Relaxed structures: MoPt2Si2Ge

Films of MoPt2Si2Ge were cut with (010) or (110) faces. Each has the bulk's composition, and bare surfaces. Indices refer to the conventional cell of the ordered crystal (Pmc21). The in-plane lattice was held at the bulk's, and all atoms relaxed.

MoPt2Si2Ge (Pmc21), relaxed in PBEsol:
{"group": "Pmc2_1", "cell": {"a": 3.512, "b": 9.252, "c": 5.518}, "sites": [["Ge", "2b", 0.5, 0.2749, 0.1821], ["Mo", "2a", 0, 0.1016, 0], ["Pt", "2a", 0, 0.2114, 0.5089], ["Pt", "2b", 0.5, 0.4669, 0.5047], ["Si", "2a", 0, 0.3785, 0.8364], ["Si", "2b", 0.5, 0.0644, 0.675]]}

The (010) surface of MoPt2Si2Ge (Pmc21), 9.3 Å film, relaxed in r2SCAN:
12
Lattice="5.5537 0 0 0 3.5141 0 0 0 21.0865" pbc="T T F"
Si 3.855 1.757 6.64
Mo 5.515 0 6.988
Pt 2.774 0 7.786
Ge 1.022 1.757 8.44
Si 4.637 0 9.362
Pt 2.786 1.757 10.262
Pt 0.009 1.757 10.825
Si 1.86 0 11.725
Ge 3.799 1.757 12.646
Pt 5.551 0 13.3
Mo 2.738 0 14.099
Si 1.078 1.757 14.446

The (010) surface of MoPt2Si2Ge (Pmc21), 9.3 Å film, relaxed in PBEsol:
12
Lattice="5.5173 0 0 0 3.5124 0 0 0 21.0865" pbc="T T F"
Si 3.827 1.756 6.665
Mo 5.479 0 7.018
Pt 2.74 0 7.792
Ge 1.006 1.756 8.458
Si 4.597 0 9.384
Pt 2.804 1.756 10.229
Pt 0.045 1.756 10.858
Si 1.839 0 11.702
Ge 3.765 1.756 12.629
Pt 5.499 0 13.294
Mo 2.721 0 14.068
Si 1.068 1.756 14.421

The (110) surface of MoPt2Si2Ge (Pmc21), 9.8 Å film, relaxed in r2SCAN:
36
Lattice="5.5537 0 0 0 9.954 0 0 0 22.4112" pbc="T T F"
Si 4.323 1.022 6.323
Si 1.758 4.459 7.068
Pt 5.484 3.001 7.265
Ge 0.978 8.247 7.262
Mo 2.712 2.208 7.697
Pt 0.043 5.946 7.992
Pt 2.759 6.549 7.958
Mo 0.005 0.401 8.318
Pt 2.803 9.407 8.507
Ge 3.81 4.311 8.583
Si 4.594 7.933 9.009
Si 0.946 2.416 9.382
Si 3.712 1.294 9.778
Si 1.83 5.79 10.04
Pt 0.027 4.33 10.533
Ge 1.038 9.411 10.454
Mo 2.777 3.405 10.872
Pt 5.505 7.202 11.209
Pt 2.728 7.731 11.202
Mo 0 1.575 11.539
Pt 2.804 0.649 11.878
Ge 3.815 5.523 11.957
Si 4.607 9.143 12.371
Si 0.936 3.686 12.634
Si 3.723 2.564 13.029
Si 1.817 7.001 13.402
Ge 1.033 0.669 13.828
Pt 0.027 5.526 13.905
Mo 2.782 4.579 14.093
Pt 2.819 8.987 14.419
Pt 5.536 8.385 14.454
Mo 5.489 2.772 14.714
Pt 2.707 1.978 15.147
Ge 3.755 6.687 15.149
Si 4.535 0.52 15.343
Si 1.546 3.958 16.089

The (110) surface of MoPt2Si2Ge (Pmc21), 9.8 Å film, relaxed in PBEsol:
36
Lattice="5.5173 0 0 0 9.8962 0 0 0 22.4112" pbc="T T F"
Si 4.219 0.888 6.37
Si 1.726 4.402 7.092
Pt 5.418 2.92 7.244
Ge 0.968 8.166 7.254
Mo 2.669 2.164 7.708
Pt 0.05 5.891 8.018
Pt 2.764 6.503 7.96
Mo 0.031 0.371 8.328
Pt 2.801 9.348 8.476
Ge 3.791 4.254 8.587
Si 4.574 7.875 9.063
Si 0.927 2.402 9.385
Si 3.7 1.279 9.78
Si 1.829 5.748 10.03
Pt 0.017 4.301 10.534
Ge 1.036 9.352 10.453
Mo 2.756 3.382 10.867
Pt 2.774 7.713 11.146
Pt 0.015 7.134 11.265
Mo 5.515 1.568 11.544
Pt 2.775 0.65 11.878
Ge 3.795 5.495 11.958
Si 4.587 9.099 12.381
Si 0.941 3.672 12.632
Si 3.686 2.549 13.026
Si 1.815 6.972 13.348
Ge 1.032 0.697 13.825
Pt 0.042 5.499 13.936
Mo 2.79 4.58 14.084
Pt 2.809 8.956 14.393
Pt 0.006 8.343 14.452
Mo 5.428 2.787 14.703
Pt 2.66 2.031 15.167
Ge 3.727 6.681 15.158
Si 4.485 0.549 15.319
Si 1.46 4.063 16.041
